Magnetic moments of K4NiAs2 (Cmcm)

The starting structure is that of K4ZnBi2 (C2221), with Zn replaced by Ni, and Bi replaced by As.

Method
VASP relaxed the atoms and the lattice in PBE, with PBE PAW potentials (K_sv, Ni_pv, As), a 520 eV cutoff, Gaussian smearing of 0.1 eV and 5×3×2 k-points along the computed cell's own vectors. The spins are collinear and spin–orbit coupling is left out, so no moment has an orbital part. An atom's moment is the part within a sphere round it, so the atoms' moments needn't add up to the cell's. In a test, such moments on V to Ni lay typically 0.2 to 0.4 μB from measured ordered moments. In a test, a search of spin orders like the one below ended with antiparallel spins for three in four known antiferromagnets, and with parallel ones for seven in eight ferromagnets.

Computing times, on virtual CPUs of a shared Intel Xeon server
Method | k-points | Work | Runs | Total CPU time
PBE (VASP) | 5×3×2 | 1 cell of 28 atoms, relaxed | 18 | 18 h
A total includes any relaxation, mostly from another method's geometry, and further runs for band edges, spin states, other properties or references, whose cells and meshes can differ.

The PBE formation energy is against the pure elements, each relaxed by the same method, and has no fitted corrections. In a test on known compounds, such values lay typically 0.05 eV per atom from measured enthalpies, and over 0.18 in one case of ten. It doesn't show whether the crystal is stable against other compounds.

Structure
The crystal is orthorhombic (Cmcm). Its 28-atom cell in extended XYZ format, in Å:
28
Lattice="-5.6819 0 0 0 10.0522 0 0 0 -16.0775" pbc="T T T"
K -2.841 3.366 -6.265
K -2.841 6.686 -9.812
K -2.841 6.686 -14.304
K -2.841 3.366 -1.774
K -2.841 0 -8.039
K -2.841 0 0
K -2.841 0.121 -4.019
K -2.841 9.932 -12.058
K 0 8.392 -6.265
K 0 1.66 -9.812
K 0 1.66 -14.304
K 0 8.392 -1.774
K 0 5.026 -8.039
K 0 5.026 0
K 0 5.147 -4.019
K 0 4.905 -12.058
Ni -2.841 6.858 -4.019
Ni -2.841 3.194 -12.058
Ni 0 1.832 -4.019
Ni 0 8.22 -12.058
As -2.841 6.683 -6.246
As -2.841 3.369 -9.832
As -2.841 3.369 -14.284
As -2.841 6.683 -1.793
As 0 1.657 -6.246
As 0 8.396 -9.832
As 0 8.396 -14.284
As 0 1.657 -1.793

Spin moments in μB, in the same order of atoms:
PBE: 0.00 0.00 0.00 0.00 0.00 0.00 0.00 0.00 0.00 0.00 0.00 0.00 0.00 0.00 0.00 0.00 0.89 0.89 −0.89 −0.89 0.15 0.15 0.15 0.15 −0.15 −0.15 −0.15 −0.15

Results
Net spin moment of the 28-atom cell: PBE gives 0.00 μB
Formation energy: PBE gives −0.292 eV/atom
Volume: PBE gives 32.80 Å³ per atom

In PBE the state given has antiparallel spins that cancel, and a gap at the computed k-points. Its spins started with sizes of 1.5 μB on Ni. The cell was doubled to hold this order. The crystal was first relaxed from a start with parallel spins, and two other patterns of signs were then tried at that geometry. The lower lay 44 meV per atom of Ni below the first state, so it was relaxed in its turn and is the one given. The first had parallel spins, with a net moment of 7.84 μB for this cell. An order that wasn't tried may lie lower. The relaxation kept the symmetry of the atoms and their starting spins. Any distortions of under 0.02 Å were then averaged out. The crystal started in the space group C2221 and ended in Cmcm. That change may belong to this one state at 0 K, and need not be seen in a sample.